Relaxed structures: CuAu2In3

In CuAu2In3, every Cu atom was replaced by Co, Pd or Ag. Each began in the structure of CuAu2In3, and the atoms and the lattice relaxed within its symmetry.

CuAu2In3 (P3m1), unstable to distortion according to a learned potential, relaxed in PBEsol (VASP):
{"group": "P3m1", "cell": {"a": 3.428, "c": 12.025}, "sites": [["Au", "1c", "2/3", "1/3", 0.0962], ["Au", "1c", "2/3", "1/3", 0.4305], ["Cu", "1b", "1/3", "2/3", 0.5666], ["In", "1b", "1/3", "2/3", 0.2643], ["In", "1b", "1/3", "2/3", 0.9259], ["In", "1c", "2/3", "1/3", 0.7164]]}

CoAu2In3 (P3m1), spin-polarized, unstable to distortion according to a learned potential, relaxed in PBEsol (VASP):
{"group": "P3m1", "cell": {"a": 3.216, "c": 12.958}, "sites": [["Au", "1c", "2/3", "1/3", 0.0961], ["Au", "1c", "2/3", "1/3", 0.4316], ["Co", "1b", "1/3", "2/3", 0.5713], ["In", "1b", "1/3", "2/3", 0.2642], ["In", "1b", "1/3", "2/3", 0.9223], ["In", "1c", "2/3", "1/3", 0.7146]]}

AgAu2In3 (P3m1), held on the lattice of CuAu2In3, relaxed in PBEsol (VASP):
{"group": "P3m1", "cell": {"a": 3.426, "c": 12.034}, "sites": [["Ag", "1b", "1/3", "2/3", 0.5706], ["Au", "1c", "2/3", "1/3", 0.0939], ["Au", "1c", "2/3", "1/3", 0.4143], ["In", "1b", "1/3", "2/3", 0.2561], ["In", "1b", "1/3", "2/3", 0.9302], ["In", "1c", "2/3", "1/3", 0.735]]}
